Relaxed structures: In6P5As

In In6P5As, one P atom in 10 (site 3 of 3) was replaced by Si or Se. All runs used one cell of 24 atoms, in which the atoms and the lattice relaxed.

In6P5As (P-4m2), relaxed in HSE06 (our DFT code):
{"group": "P-4m2", "cell": {"a": 4.197, "c": 17.806}, "sites": [["As", "1c", 0.5, 0.5, 0.5], ["In", "2g", 0, 0.5, 0.247], ["In", "2g", 0, 0.5, 0.588], ["In", "2g", 0, 0.5, 0.9177], ["P", "1a", 0, 0, 0], ["P", "2e", 0, 0, 0.3295], ["P", "2f", 0.5, 0.5, 0.1647]]}

In6P5As (P-4m2), relaxed in LDA (SIESTA):
{"group": "P-4m2", "cell": {"a": 4.166, "c": 17.661}, "sites": [["As", "1c", 0.5, 0.5, 0.5], ["In", "2g", 0, 0.5, 0.247], ["In", "2g", 0, 0.5, 0.588], ["In", "2g", 0, 0.5, 0.9177], ["P", "1a", 0, 0, 0], ["P", "2e", 0, 0, 0.3294], ["P", "2f", 0.5, 0.5, 0.1646]]}

Si substituting for P (site 3 of 3) in In6P5As (P-4m2), 1 in 10, relaxed in r2SCAN (our DFT code):
24
Lattice="-4.1936 4.1933 0 -4.1936 -4.1933 0 4.1936 0 17.9914" pbc="T T T"
In -4.194 -2.107 1.459
In -4.194 2.107 1.459
P -2.097 -2.097 2.927
P -2.097 2.097 2.927
In -6.297 0 4.422
In -2.091 0 4.422
P -4.194 0 5.925
Si 0 0 5.931
In -4.194 -2.095 7.42
In -4.194 2.095 7.42
As -2.097 -2.097 9.025
As -2.097 2.097 9.025
In -2.086 0 10.609
In 2.086 0 10.609
P -4.194 0 12.073
P 0 0 12.097
In 0 -2.103 13.562
In 0 2.103 13.562
P -2.097 -2.097 15.031
P -2.097 2.097 15.031
In -2.09 0 16.505
In 2.09 0 16.505
P -4.194 0 17.961
P 0 0 17.984

Si substituting for P (site 3 of 3) in In6P5As (P-4m2), 1 in 10, relaxed in PBEsol (our DFT code):
24
Lattice="-4.1729 4.1731 0 -4.1729 -4.1731 0 4.1729 0 17.9089" pbc="T T T"
In -4.173 -2.099 1.453
In -4.173 2.099 1.453
P -2.086 -2.087 2.915
P -2.086 2.087 2.915
In -6.264 0 4.4
In -2.082 0 4.4
P -4.173 0 5.894
Si 0 0 5.901
In -4.173 -2.083 7.381
In -4.173 2.083 7.381
As -2.086 -2.087 8.98
As -2.086 2.087 8.98
In -2.074 0 10.562
In 2.074 0 10.562
P -4.173 0 12.017
P 0 0 12.045
In 0 -2.095 13.501
In 0 2.095 13.501
P -2.086 -2.087 14.964
P -2.086 2.087 14.964
In -2.079 0 16.431
In 2.079 0 16.431
P -4.173 0 17.879
P 0 0 17.905

Si substituting for P (site 3 of 3) in In6P5As (P-4m2), 1 in 10, relaxed in HSE06 (our DFT code):
24
Lattice="-4.1899 4.1903 0 -4.1899 -4.1903 0 4.1899 0 17.988" pbc="T T T"
In -4.19 -2.106 1.455
In -4.19 2.106 1.455
P -2.095 -2.095 2.923
P -2.095 2.095 2.923
In -6.288 0 4.413
In -2.091 0 4.413
P -4.19 0 5.924
Si 0 0 5.93
In -4.19 -2.091 7.424
In -4.19 2.091 7.424
As -2.095 -2.095 9.025
As -2.095 2.095 9.025
In -2.084 0 10.612
In 2.084 0 10.612
P -4.19 0 12.074
P 0 0 12.097
In 0 -2.101 13.561
In 0 2.101 13.561
P -2.095 -2.095 15.029
P -2.095 2.095 15.029
In -2.089 0 16.501
In 2.089 0 16.501
P -4.19 0 17.956
P 0 0 17.978

Si substituting for P (site 3 of 3) in In6P5As (P-4m2), 1 in 10, relaxed in LDA (SIESTA):
24
Lattice="-4.1554 4.1589 0 -4.1554 -4.1589 0 4.1554 0 17.8348" pbc="T T T"
In -4.155 -2.091 1.448
In -4.155 2.091 1.448
P -2.078 -2.079 2.906
P -2.078 2.079 2.906
In -6.24 0 4.385
In -2.071 0 4.385
P -4.155 0 5.874
Si 0 0 5.88
In -4.155 -2.08 7.349
In -4.155 2.08 7.349
As -2.078 -2.079 8.941
As -2.078 2.079 8.941
In -2.066 0 10.514
In 2.066 0 10.514
P -4.155 0 11.966
P 0 0 11.992
In 0 -2.087 13.443
In 0 2.087 13.443
P -2.078 -2.079 14.902
P -2.078 2.079 14.902
In -2.07 0 16.362
In 2.07 0 16.362
P -4.155 0 17.807
P 0 0 17.832

Se substituting for P (site 3 of 3) in In6P5As (P-4m2), 1 in 10, relaxed in r2SCAN (our DFT code):
24
Lattice="-4.2282 4.24 0 -4.2282 -4.24 0 4.2282 0 17.9482" pbc="T T T"
In -4.228 -2.129 1.415
In -4.228 2.129 1.415
P -2.114 -2.12 2.9
P -2.114 2.12 2.9
In -6.233 0 4.318
In -2.223 0 4.318
P -4.228 0 5.91
Se 0 0 5.903
In -4.228 -2.013 7.496
In -4.228 2.013 7.496
As -2.114 -2.12 9.033
As -2.114 2.12 9.033
In -2.101 0 10.616
In 2.101 0 10.616
P -4.228 0 12.06
P 0 0 12.086
In 0 -2.128 13.538
In 0 2.128 13.538
P -2.114 -2.12 14.998
P -2.114 2.12 14.998
In -2.107 0 16.449
In 2.107 0 16.449
P -4.228 0 17.911
P 0 0 17.93

Se substituting for P (site 3 of 3) in In6P5As (P-4m2), 1 in 10, relaxed in PBEsol (our DFT code):
24
Lattice="-4.2102 4.2158 0 -4.2102 -4.2158 0 4.2102 0 17.867" pbc="T T T"
In -4.21 -2.118 1.408
In -4.21 2.118 1.408
P -2.105 -2.108 2.882
P -2.105 2.108 2.882
In -6.212 0 4.299
In -2.209 0 4.299
P -4.21 0 5.877
Se 0 0 5.877
In -4.21 -2.001 7.46
In -4.21 2.001 7.46
As -2.105 -2.108 8.994
As -2.105 2.108 8.994
In -2.091 0 10.573
In 2.091 0 10.573
P -4.21 0 12.006
P 0 0 12.035
In 0 -2.118 13.479
In 0 2.118 13.479
P -2.105 -2.108 14.93
P -2.105 2.108 14.93
In -2.097 0 16.376
In 2.097 0 16.376
P -4.21 0 17.826
P 0 0 17.848

Se substituting for P (site 3 of 3) in In6P5As (P-4m2), 1 in 10, relaxed in HSE06 (our DFT code):
24
Lattice="-4.2243 4.2376 0 -4.2243 -4.2376 0 4.2243 0 17.9387" pbc="T T T"
In -4.224 -2.128 1.415
In -4.224 2.128 1.415
P -2.112 -2.119 2.898
P -2.112 2.119 2.898
In -6.228 0 4.316
In -2.22 0 4.316
P -4.224 0 5.904
Se 0 0 5.899
In -4.224 -2.011 7.488
In -4.224 2.011 7.488
As -2.112 -2.119 9.028
As -2.112 2.119 9.028
In -2.098 0 10.611
In 2.098 0 10.611
P -4.224 0 12.055
P 0 0 12.082
In 0 -2.127 13.532
In 0 2.127 13.532
P -2.112 -2.119 14.991
P -2.112 2.119 14.991
In -2.105 0 16.441
In 2.105 0 16.441
P -4.224 0 17.902
P 0 0 17.92

Se substituting for P (site 3 of 3) in In6P5As (P-4m2), 1 in 10, relaxed in LDA (SIESTA):
24
Lattice="-4.1946 4.2015 0 -4.1946 -4.2015 0 4.1946 0 17.7948" pbc="T T T"
In -4.195 -2.112 1.403
In -4.195 2.112 1.403
P -2.097 -2.101 2.87
P -2.097 2.101 2.87
In -6.185 0 4.281
In -2.204 0 4.281
P -4.195 0 5.856
Se 0 0 5.853
In -4.195 -1.995 7.43
In -4.195 1.995 7.43
As -2.097 -2.101 8.959
As -2.097 2.101 8.959
In -2.081 0 10.528
In 2.081 0 10.528
P -4.195 0 11.956
P 0 0 11.989
In 0 -2.111 13.424
In 0 2.111 13.424
P -2.097 -2.101 14.87
P -2.097 2.101 14.87
In -2.088 0 16.31
In 2.088 0 16.31
P -4.195 0 17.753
P 0 0 17.777
